Relaxed structures: Ta2O5

The amount of Ga in Ta2O5 was varied, by putting it in place of one Ta atom in cells of 42, 28 and 14 atoms. In each cell the atoms and the lattice relaxed.

Ga substituting for Ta in Ta2O5 (C2/c), 8.33% Ga, spin-polarized, relaxed in HSE06:
42
Lattice="1.3123 -4.8841 -5.385 -5.0751 2.4357 -5.4388 7.7183 2.4519 -5.33" pbc="T T T"
O 3.595 -0.548 -14.765
O 5.709 -0.287 -12.783
Ta 1.155 1.189 -12.204
O 2.955 0.557 -12.129
Ta 4.741 1.221 -12.027
O 0.208 -0.336 -11.452
O 4.095 -2.146 -10.888
O 4.094 2.72 -10.852
O 1.182 2.17 -10.644
O -1.324 -2.095 -10.119
O 5.061 0.372 -10.084
Ta 0.502 -1.224 -9.563
Ta 0.531 3.664 -9.551
O 2.31 -0.594 -9.38
Ta 4.114 -1.157 -9.343
Ta 4.11 3.695 -9.311
O -0.47 0.33 -8.786
O 5.836 -2.137 -8.709
O 3.506 -2.787 -8.2
O -2.963 -0.149 -8.185
O 3.428 2.193 -8.179
O 0.517 -2.189 -7.996
O 6.905 0.23 -7.953
O 0.379 2.688 -7.967
O 4.435 -0.325 -7.377
O -1.938 2.124 -7.417
Ta -0.024 -3.709 -6.872
Ta -0.062 1.144 -6.816
O 1.699 0.517 -6.726
Ta 3.473 1.251 -6.622
Ga 3.409 -3.64 -6.434
O -1.136 -0.335 -6.095
O 5.283 2.094 -6.008
O 2.735 -2.138 -5.527
O -0.16 -2.703 -5.303
O -0.123 2.156 -5.291
O 3.761 0.354 -4.694
Ta -0.763 -1.242 -4.164
O 0.979 -0.515 -4.072
Ta 2.766 -1.208 -4.014
O -1.799 0.331 -3.382
O 0.355 0.538 -1.346

Ga substituting for Ta in Ta2O5 (C2/c), 8.33% Ga, spin-polarized, relaxed in PBEsol:
42
Lattice="1.3268 -4.8515 -5.3776 -5.0625 2.4206 -5.4156 7.746 2.4466 -5.3466" pbc="T T T"
O 3.662 -0.461 -14.796
O 5.786 -0.295 -12.77
Ta 1.219 1.166 -12.2
O 3.002 0.499 -12.109
Ta 4.782 1.203 -12.012
O 0.244 -0.321 -11.426
O 4.104 -2.138 -10.875
O 4.11 2.682 -10.849
O 1.26 2.171 -10.645
O -1.27 -2.096 -10.08
O 5.116 0.355 -10.067
Ta 0.59 3.645 -9.562
Ta 0.515 -1.188 -9.511
O 2.317 -0.504 -9.371
Ta 4.091 -1.148 -9.31
Ta 4.127 3.689 -9.308
O -0.466 0.348 -8.763
O 5.876 -2.114 -8.712
O 3.571 -2.699 -8.179
O -2.975 -0.214 -8.194
O 3.452 2.206 -8.171
O 0.548 -2.173 -7.957
O 6.948 0.213 -7.968
O 0.562 2.698 -7.979
O 4.468 -0.312 -7.375
O -1.911 2.102 -7.418
Ta -0.005 -3.721 -6.861
Ta -0.165 1.24 -6.829
O 1.651 0.536 -6.747
Ta 3.409 1.219 -6.612
Ga 3.483 -3.672 -6.496
O -1.144 -0.329 -6.074
O 5.296 2.098 -6.041
O 2.793 -2.167 -5.475
O -0.125 -2.683 -5.295
O -0.095 2.186 -5.257
O 3.805 0.356 -4.714
Ta -0.756 -1.225 -4.171
O 0.984 -0.477 -4.061
Ta 2.768 -1.178 -3.959
O -1.79 0.325 -3.382
O 0.378 0.509 -1.355

Ga substituting for Ta in Ta2O5 (C2/c), 8.33% Ga, spin-polarized, relaxed in r2SCAN:
42
Lattice="1.3253 -4.871 -5.3745 -5.0585 2.4293 -5.412 7.7337 2.4507 -5.3394" pbc="T T T"
O 3.636 -0.508 -14.743
O 5.753 -0.291 -12.761
Ta 1.191 1.183 -12.169
O 2.987 0.526 -12.107
Ta 4.769 1.211 -12.016
O 0.234 -0.345 -11.433
O 4.111 -2.123 -10.899
O 4.109 2.723 -10.861
O 1.228 2.151 -10.594
O -1.292 -2.084 -10.088
O 5.093 0.379 -10.065
Ta 0.522 -1.212 -9.521
Ta 0.565 3.662 -9.532
O 2.326 -0.551 -9.368
Ta 4.12 -1.149 -9.337
Ta 4.134 3.695 -9.313
O -0.451 0.339 -8.765
O 5.855 -2.122 -8.708
O 3.532 -2.772 -8.212
O -2.952 -0.163 -8.178
O 3.437 2.185 -8.197
O 0.553 -2.172 -7.946
O 6.94 0.239 -7.924
O 0.419 2.7 -7.928
O 4.457 -0.322 -7.366
O -1.91 2.118 -7.397
Ta 0.006 -3.71 -6.843
Ta -0.061 1.147 -6.784
O 1.707 0.502 -6.722
Ta 3.474 1.248 -6.628
Ga 3.447 -3.634 -6.458
O -1.126 -0.342 -6.077
O 5.302 2.088 -6.016
O 2.749 -2.132 -5.538
O -0.132 -2.71 -5.264
O -0.096 2.146 -5.246
O 3.778 0.364 -4.696
Ta -0.75 -1.24 -4.139
O 0.987 -0.487 -4.068
Ta 2.771 -1.195 -4.018
O -1.789 0.335 -3.373
O 0.377 0.514 -1.346

Ga substituting for Ta in Ta2O5 (C2/c), 12.5% Ga, spin-polarized, relaxed in HSE06:
28
Lattice="-6.3787 2.4391 -0.059 1.3144 4.8875 -5.3784 1.3025 -4.9007 -5.3933" pbc="T T T"
O -4.07 1.882 -9.503
Ta -2.284 1.179 -9.446
O -0.459 0.313 -8.781
O -2.951 -0.203 -8.199
O 0.371 2.683 -7.969
O -1.943 2.123 -7.425
Ta 0.009 1.092 -6.841
O -4.66 2.956 -6.789
Ta -3.005 -1.224 -6.673
Ga -2.924 3.701 -6.515
O -1.122 -0.366 -6.063
O -1.108 4.555 -6.076
O -3.628 0.294 -5.562
O -3.634 5.19 -5.589
O -0.165 -2.716 -5.27
O -0.128 2.141 -5.298
O -2.655 -2.095 -4.767
O -2.65 2.809 -4.743
Ta -0.84 -1.237 -4.162
Ta -0.735 3.64 -4.203
O 0.943 -0.605 -3.955
Ta -3.597 1.302 -4.031
O -1.899 0.303 -3.388
O -4.204 -0.338 -2.893
O -0.827 2.664 -2.638
O -3.31 2.127 -2.045
O 0.305 0.571 -1.364
Ta -1.496 1.223 -1.443

Ga substituting for Ta in Ta2O5 (C2/c), 12.5% Ga, spin-polarized, relaxed in PBEsol:
28
Lattice="-6.3823 2.4221 -0.0593 1.3217 4.8713 -5.385 1.3041 -4.8635 -5.3822" pbc="T T T"
O -4.08 1.917 -9.5
Ta -2.295 1.214 -9.407
O -0.461 0.329 -8.779
O -2.972 -0.203 -8.199
O 0.429 2.708 -7.971
O -1.914 2.108 -7.442
Ta -0.031 1.127 -6.852
O -4.677 2.966 -6.823
Ta -3.02 -1.216 -6.655
Ga -2.899 3.639 -6.563
O -1.142 -0.349 -6.073
O -1.094 4.527 -6.073
O -3.674 0.287 -5.559
O -3.596 5.129 -5.552
O -0.13 -2.693 -5.255
O -0.116 2.146 -5.285
O -2.639 -2.071 -4.764
O -2.629 2.77 -4.726
Ta -0.836 -1.224 -4.186
Ta -0.753 3.64 -4.191
O 0.923 -0.506 -3.979
Ta -3.651 1.293 -4.01
O -1.901 0.314 -3.383
O -4.138 -0.291 -2.875
O -0.811 2.635 -2.626
O -3.299 2.118 -2.033
O 0.302 0.516 -1.365
Ta -1.488 1.189 -1.445

Ga substituting for Ta in Ta2O5 (C2/c), 12.5% Ga, spin-polarized, relaxed in r2SCAN:
28
Lattice="-6.3774 2.4312 -0.0454 1.3286 4.8796 -5.3694 1.3131 -4.8862 -5.3792" pbc="T T T"
O -4.049 1.907 -9.472
Ta -2.268 1.186 -9.422
O -0.439 0.323 -8.759
O -2.947 -0.215 -8.198
O 0.395 2.699 -7.921
O -1.912 2.115 -7.402
Ta 0.023 1.092 -6.81
O -4.637 2.938 -6.769
Ta -3 -1.225 -6.658
Ga -2.895 3.683 -6.519
O -1.093 4.534 -6.064
O -1.112 -0.369 -6.049
O -3.634 0.305 -5.566
O -3.618 5.179 -5.587
O -0.102 2.126 -5.253
O -0.139 -2.723 -5.222
O -2.643 -2.081 -4.747
O -2.632 2.805 -4.72
Ta -0.726 3.638 -4.174
Ta -0.832 -1.229 -4.147
Ta -3.604 1.302 -4.022
O 0.942 -0.563 -3.948
O -1.895 0.312 -3.38
O -4.189 -0.332 -2.894
O -0.807 2.667 -2.598
O -3.3 2.12 -2.025
O 0.304 0.538 -1.364
Ta -1.492 1.212 -1.424

Ga substituting for Ta in Ta2O5 (C2/c), 25% Ga, spin-polarized, relaxed in HSE06:
14
Lattice="0.0121 4.9503 0.0161 1.2735 -0.0144 -5.38 -6.3443 -2.4912 -0.1022" pbc="T T T"
O -0.171 2.138 -5.25
O -2.685 2.857 -4.781
Ta -0.81 3.635 -4.219
Ta -3.564 1.262 -4.129
O 0.937 4.291 -3.941
O -1.883 0.286 -3.388
O -4.131 -0.252 -2.87
O -1.018 2.688 -2.608
O -3.26 2.171 -2.058
O -5.967 -1.897 -1.472
Ta -1.347 1.126 -1.444
Ga -4.234 -1.183 -1.165
O -2.38 -0.37 -0.666
O -4.899 0.361 -0.274

Ga substituting for Ta in Ta2O5 (C2/c), 25% Ga, spin-polarized, relaxed in PBEsol:
14
Lattice="0.0142 4.8987 -0.0149 1.2758 0.0199 -5.3903 -6.355 -2.4674 -0.0863" pbc="T T T"
O -0.138 2.141 -5.271
O -2.668 2.841 -4.799
Ta -0.816 3.616 -4.261
Ta -3.635 1.312 -4.102
O 0.906 4.386 -4.024
O -1.895 0.301 -3.396
O -4.11 -0.145 -2.807
O -0.946 2.676 -2.633
O -3.246 2.131 -2.103
O -5.991 -1.896 -1.5
Ta -1.377 1.113 -1.472
Ga -4.229 -1.223 -1.191
O -2.385 -0.379 -0.673
O -4.923 0.286 -0.208

Ga substituting for Ta in Ta2O5 (C2/c), 25% Ga, spin-polarized, relaxed in r2SCAN:
14
Lattice="0.0167 4.9293 0.008 1.2851 -0.0045 -5.3666 -6.3438 -2.4864 -0.0835" pbc="T T T"
O -0.139 2.115 -5.2
O -2.666 2.853 -4.764
Ta -0.803 3.624 -4.203
Ta -3.577 1.27 -4.113
O 0.935 4.33 -3.949
O -1.877 0.294 -3.374
O -4.125 -0.241 -2.864
O -0.992 2.696 -2.568
O -3.238 2.159 -2.05
O -5.959 -1.915 -1.46
Ta -1.345 1.114 -1.428
Ga -4.221 -1.193 -1.179
O -2.381 -0.385 -0.664
O -4.907 0.349 -0.277
